Orthorhombic AgAuHg2Te2I2 from first principles

AgAuHg2Te2I2 was built from AgHgTeI (Pmma; itself made from AgHgSI by substitution) by replacing 50% of the Ag by Au in an ordered pattern.

Method
Structure relaxed by PBEsol in the program Quantum ESPRESSO. Also run on that structure: the hybrid r2SCAN0 (VASP) and r2SCAN (VASP). Relaxed separately: the machine-learned potential PET-OMAD-S.

Computing times, on virtual CPUs of a shared server
Method | k-points | One run
PBEsol (Quantum ESPRESSO) | 2×5×3 | 6.1 min on 8 CPUs
r2SCAN (VASP) | 2×5×3 | not given
r2SCAN0 (VASP) | 1×3×2 | not given
PET-OMAD-S | n/a | under 1 s on 1 CPU
One run is the wall time to compute the 16-atom cell from scratch, at fixed geometry with those k-points, plus any analysis of its bands, orbitals and charges, which differs between methods.

An atom moved by 0.8 Å as the cell relaxed, so its bonds may not be those that it was built with. Spin-orbit coupling is left out of the properties listed below, though the crystal holds Hg, I and Te. The formation energy's elemental references include the I2 molecule.

Properties
Property | Method and value
Band gap (eV) | PBEsol gives 0.57, r2SCAN0 gives 2.22, r2SCAN gives 0.86
Formation energy (eV/atom) | PBEsol gives −0.188, PET-OMAD-S gives −0.171
Volume per atom (Å³) | PBEsol gives 32.56, PET-OMAD-S gives 32.96
Bulk modulus (GPa) | PET-OMAD-S gives 24

In PBEsol the gap is direct; the valence edge is mainly Te p and Au d.

Stability
At 0 K, PET-OMAD-S finds no imaginary vibration in a supercell of 32 atoms.

Structure
data_AgAuHg2Te2I2
_symmetry_space_group_name_H-M 'Pmc21'
_symmetry_Int_Tables_number 26
_cell_length_a 4.854
_cell_length_b 10.698
_cell_length_c 10.032
_cell_angle_alpha 90
_cell_angle_beta 90
_cell_angle_gamma 90
loop_
_atom_site_label
_atom_site_fract_x
_atom_site_fract_y
_atom_site_fract_z
Au1 0 0.1596 0.5858
Ag1 0 0.7472 0.3543
Te1 0.5 0.2403 0.5146
Te2 0.5 0.7402 0.4823
I1 0 0.5027 0.2448
I2 0 0.0166 0.287
Hg1 0.5 0.2115 0.2454
Hg2 0.5 0.507 0.0358